Relaxed structures: AgBiO2

Biaxial strain was applied to AgBiO2 in the (0001) plane. Positive strain is tensile. The atoms and the rest of the lattice relaxed, so that the only stress is the imposed one.

AgBiO2 (R-3m), relaxed in PBE (VASP):
{"group": "R-3m", "cell": {"a": 3.696, "c": 19.219}, "sites": [["Ag", "3a", 0, 0, 0], ["Bi", "3b", 0, 0, 0.5], ["O", "6c", 0, 0, 0.1079]]}

AgBiO2 (R-3m), relaxed in PBE+D3(BJ) (our DFT code):
{"group": "R-3m", "cell": {"a": 3.652, "c": 19.188}, "sites": [["Ag", "3a", 0, 0, 0], ["Bi", "3b", 0, 0, 0.5], ["O", "6c", 0, 0, 0.1074]]}

AgBiO2 (R-3m), +0.5% biaxial strain in the (0001) plane, relaxed in PBE (VASP):
{"group": "C2/m", "cell": {"a": 6.437, "b": 3.716, "c": 6.729, "beta": 108.6}, "sites": [["Ag", "2a", 0, 0, 0], ["Bi", "2d", 0, 0.5, 0.5], ["O", "4i", 0.1083, 0, 0.3249]]}

AgBiO2 (R-3m), +0.5% biaxial strain in the (0001) plane, relaxed in PBE+D3(BJ) (SIESTA):
{"group": "R-3m", "cell": {"a": 3.696, "c": 19.27}, "sites": [["Ag", "3a", 0, 0, 0], ["Bi", "3b", 0, 0, 0.5], ["O", "6c", 0, 0, 0.1078]]}

AgBiO2 (R-3m), +1% biaxial strain in the (0001) plane, relaxed in PBE (VASP):
{"group": "R-3m", "cell": {"a": 3.735, "c": 19.051}, "sites": [["Ag", "3a", 0, 0, 0], ["Bi", "3b", 0, 0, 0.5], ["O", "6c", 0, 0, 0.1087]]}

AgBiO2 (R-3m), +1% biaxial strain in the (0001) plane, relaxed in PBE+D3(BJ) (SIESTA):
{"group": "C2/m", "cell": {"a": 6.434, "b": 3.715, "c": 6.747, "beta": 108.56}, "sites": [["Ag", "2a", 0, 0, 0], ["Bi", "2d", 0, 0.5, 0.5], ["O", "4i", 0.1082, 0, 0.3247]]}

AgBiO2 (R-3m), +1.5% biaxial strain in the (0001) plane, relaxed in PBE (VASP):
{"group": "R-3m", "cell": {"a": 3.753, "c": 18.971}, "sites": [["Ag", "3a", 0, 0, 0], ["Bi", "3b", 0, 0, 0.5], ["O", "6c", 0, 0, 0.1091]]}

AgBiO2 (R-3m), +1.5% biaxial strain in the (0001) plane, relaxed in PBE+D3(BJ) (our DFT code):
{"group": "R-3m", "cell": {"a": 3.706, "c": 18.944}, "sites": [["Ag", "3a", 0, 0, 0], ["Bi", "3b", 0, 0, 0.5], ["O", "6c", 0, 0, 0.1086]]}

AgBiO2 (R-3m), +1.5% biaxial strain in the (0001) plane, relaxed in r2SCAN (our DFT code):
{"group": "R-3m", "cell": {"a": 3.706, "c": 18.85}, "sites": [["Ag", "3a", 0, 0, 0], ["Bi", "3b", 0, 0, 0.5], ["O", "6c", 0, 0, 0.1091]]}

AgBiO2 (R-3m), +1.5% biaxial strain in the (0001) plane, other dimensions held, relaxed in PBE (VASP):
{"group": "R-3m", "cell": {"a": 3.753, "c": 19.216}, "sites": [["Ag", "3a", 0, 0, 0], ["Bi", "3b", 0, 0, 0.5], ["O", "6c", 0, 0, 0.1086]]}

AgBiO2 (R-3m), +1.5% biaxial strain in the (0001) plane, other dimensions held, relaxed in PBE+D3(BJ) (SIESTA):
{"group": "R-3m", "cell": {"a": 3.733, "c": 19.358}, "sites": [["Ag", "3a", 0, 0, 0], ["Bi", "3b", 0, 0, 0.5], ["O", "6c", 0, 0, 0.1082]]}
